Relaxed structures: LiO

In LiO, a fraction x of the Li atoms was replaced by Na. Every composition used one cell of 12 atoms with 6 of these sites, and the atoms and the lattice relaxed.

LiO (P-6m2), relaxed in PBEsol (Quantum ESPRESSO):
{"group": "P-6m2", "cell": {"a": 3.106, "c": 3.927}, "sites": [["Li", "1a", 0, 0, 0], ["Li", "1d", "1/3", "2/3", 0.5], ["O", "2i", "2/3", "1/3", 0.1942]]}

LiO (P-6m2), relaxed in optB88-vdW (VASP):
{"group": "P-6m2", "cell": {"a": 3.115, "c": 3.967}, "sites": [["Li", "1a", 0, 0, 0], ["Li", "1d", "1/3", "2/3", 0.5], ["O", "2i", "2/3", "1/3", 0.1964]]}

LiO (P-6m2), relaxed in OFR2 (VASP):
{"group": "P-6m2", "cell": {"a": 3.095, "c": 3.923}, "sites": [["Li", "1a", 0, 0, 0], ["Li", "1d", "1/3", "2/3", 0.5], ["O", "2i", "2/3", "1/3", 0.1973]]}

LiO (P-6m2), relaxed in r2SCAN50 (VASP):
{"group": "P-6m2", "cell": {"a": 3.055, "c": 3.895}, "sites": [["Li", "1a", 0, 0, 0], ["Li", "1d", "1/3", "2/3", 0.5], ["O", "2i", "2/3", "1/3", 0.189]]}

LiO (P-6m2), relaxed in WC (SIESTA):
{"group": "P-6m2", "cell": {"a": 3.14, "c": 3.945}, "sites": [["Li", "1a", 0, 0, 0], ["Li", "1d", "1/3", "2/3", 0.5], ["O", "2i", "2/3", "1/3", 0.1952]]}

NaLi5O6 (R32), relaxed in optB88-vdW (VASP):
{"group": "R32", "cell": {"a": 5.667, "c": 11.989}, "sites": [["Li", "6c", 0, 0, 0.3271], ["Li", "9e", 0, 0.3052, 0.5], ["Na", "3a", 0, 0, 0], ["O", "18f", 0.0006, 0.6349, 0.0654]]}

NaLi5O6 (R32), relaxed in OFR2 (VASP):
{"group": "R32", "cell": {"a": 5.623, "c": 11.846}, "sites": [["Li", "6c", 0, 0, 0.3304], ["Li", "9e", 0, 0.3118, 0.5], ["Na", "3a", 0, 0, 0], ["O", "18f", 0.0001, 0.6354, 0.0657]]}

NaLi5O6 (R32), relaxed in r2SCAN50 (VASP):
{"group": "R32", "cell": {"a": 5.575, "c": 11.791}, "sites": [["Li", "6c", 0, 0, 0.327], ["Li", "9e", 0, 0.3002, 0.5], ["Na", "3a", 0, 0, 0], ["O", "18f", 0.0025, 0.6347, 0.0626]]}

NaLi5O6 (R32), relaxed in HSE06 (VASP):
{"group": "R32", "cell": {"a": 5.667, "c": 11.93}, "sites": [["Li", "6c", 0, 0, 0.3246], ["Li", "9e", 0, 0.2945, 0.5], ["Na", "3a", 0, 0, 0], ["O", "18f", 0.0026, 0.6337, 0.0632]]}

NaLiO2 (P-6m2), relaxed in PBEsol (Quantum ESPRESSO):
{"group": "P-6m2", "cell": {"a": 3.555, "c": 4.036}, "sites": [["Li", "1d", "1/3", "2/3", 0.5], ["Na", "1a", 0, 0, 0], ["O", "2i", "2/3", "1/3", 0.1937]]}

NaLiO2 (P-6m2), relaxed in optB88-vdW (VASP):
{"group": "P-6m2", "cell": {"a": 3.54, "c": 4.073}, "sites": [["Li", "1d", "1/3", "2/3", 0.5], ["Na", "1a", 0, 0, 0], ["O", "2i", "2/3", "1/3", 0.1969]]}

NaLiO2 (P-6m2), relaxed in r2SCAN (VASP):
{"group": "P-6m2", "cell": {"a": 3.515, "c": 4.035}, "sites": [["Li", "1d", "1/3", "2/3", 0.5], ["Na", "1a", 0, 0, 0], ["O", "2i", "2/3", "1/3", 0.195]]}

NaLiO2 (P-6m2), relaxed in OFR2 (VASP):
{"group": "P-6m2", "cell": {"a": 3.518, "c": 4.026}, "sites": [["Li", "1d", "1/3", "2/3", 0.5], ["Na", "1a", 0, 0, 0], ["O", "2i", "2/3", "1/3", 0.1974]]}

NaLiO2 (P-6m2), relaxed in r2SCAN50 (VASP):
{"group": "P-6m2", "cell": {"a": 3.495, "c": 4.0}, "sites": [["Li", "1d", "1/3", "2/3", 0.5], ["Na", "1a", 0, 0, 0], ["O", "2i", "2/3", "1/3", 0.1873]]}

NaLiO2 (P-6m2), relaxed in HSE06 (VASP):
{"group": "P-6m2", "cell": {"a": 3.546, "c": 4.058}, "sites": [["Li", "1d", "1/3", "2/3", 0.5], ["Na", "1a", 0, 0, 0], ["O", "2i", "2/3", "1/3", 0.1891]]}

NaLiO2 (P-6m2), relaxed in WC (SIESTA):
{"group": "P-6m2", "cell": {"a": 3.557, "c": 4.029}, "sites": [["Li", "1d", "1/3", "2/3", 0.5], ["Na", "1a", 0, 0, 0], ["O", "2i", "2/3", "1/3", 0.1958]]}

Na5LiO6 (R32), unstable to distortion according to a learned potential, relaxed in PBEsol (Quantum ESPRESSO):
{"group": "R32", "cell": {"a": 6.32, "c": 12.714}, "sites": [["Li", "3a", 0, 0, 0], ["Na", "6c", 0, 0, 0.331], ["Na", "9e", 0, 0.6703, 0.5], ["O", "18f", 0.0035, 0.3296, 0.8943]]}

Na5LiO6 (R32), unstable to distortion according to a learned potential, relaxed in optB88-vdW (VASP):
{"group": "R32", "cell": {"a": 6.289, "c": 12.779}, "sites": [["Li", "3a", 0, 0, 0], ["Na", "6c", 0, 0, 0.3314], ["Na", "9e", 0, 0.6701, 0.5], ["O", "18f", 0.0032, 0.3295, 0.8955]]}

Na5LiO6 (R32), unstable to distortion according to a learned potential, relaxed in r2SCAN (VASP):
{"group": "R32", "cell": {"a": 6.244, "c": 12.668}, "sites": [["Li", "3a", 0, 0, 0], ["Na", "6c", 0, 0, 0.3309], ["Na", "9e", 0, 0.6711, 0.5], ["O", "18f", 0.0034, 0.3407, 0.5616]]}

Na5LiO6 (R32), unstable to distortion according to a learned potential, relaxed in OFR2 (VASP):
{"group": "R32", "cell": {"a": 6.255, "c": 12.634}, "sites": [["Li", "3a", 0, 0, 0], ["Na", "6c", 0, 0, 0.331], ["Na", "9e", 0, 0.6704, 0.5], ["O", "18f", 0.0035, 0.3297, 0.8957]]}

Na5LiO6 (R32), unstable to distortion according to a learned potential, relaxed in r2SCAN50 (VASP):
{"group": "R32", "cell": {"a": 6.197, "c": 12.555}, "sites": [["Li", "3a", 0, 0, 0], ["Na", "6c", 0, 0, 0.3311], ["Na", "9e", 0, 0.6704, 0.5], ["O", "18f", 0.0033, 0.3402, 0.5595]]}

Na5LiO6 (R32), unstable to distortion according to a learned potential, relaxed in HSE06 (VASP):
{"group": "R32", "cell": {"a": 6.299, "c": 12.775}, "sites": [["Li", "3a", 0, 0, 0], ["Na", "6c", 0, 0, 0.3308], ["Na", "9e", 0, 0.6704, 0.5], ["O", "18f", 0.0035, 0.3405, 0.5597]]}

NaO (P-6m2), relaxed in PBEsol (Quantum ESPRESSO):
{"group": "P-6m2", "cell": {"a": 3.685, "c": 4.35}, "sites": [["Na", "1a", 0, 0, 0], ["Na", "1d", "1/3", "2/3", 0.5], ["O", "2i", "2/3", "1/3", 0.1778]]}

NaO (P-6m2), relaxed in optB88-vdW (VASP):
{"group": "P-6m2", "cell": {"a": 3.666, "c": 4.362}, "sites": [["Na", "1a", 0, 0, 0], ["Na", "1d", "1/3", "2/3", 0.5], ["O", "2i", "2/3", "1/3", 0.1816]]}

NaO (P-6m2), relaxed in OFR2 (VASP):
{"group": "P-6m2", "cell": {"a": 3.643, "c": 4.306}, "sites": [["Na", "1a", 0, 0, 0], ["Na", "1d", "1/3", "2/3", 0.5], ["O", "2i", "2/3", "1/3", 0.1824]]}

NaO (P-6m2), relaxed in r2SCAN50 (VASP):
{"group": "P-6m2", "cell": {"a": 3.61, "c": 4.284}, "sites": [["Na", "1a", 0, 0, 0], ["Na", "1d", "1/3", "2/3", 0.5], ["O", "2i", "2/3", "1/3", 0.1741]]}

NaO (P-6m2), relaxed in WC (SIESTA):
{"group": "P-6m2", "cell": {"a": 3.691, "c": 4.344}, "sites": [["Na", "1a", 0, 0, 0], ["Na", "1d", "1/3", "2/3", 0.5], ["O", "2i", "2/3", "1/3", 0.1794]]}
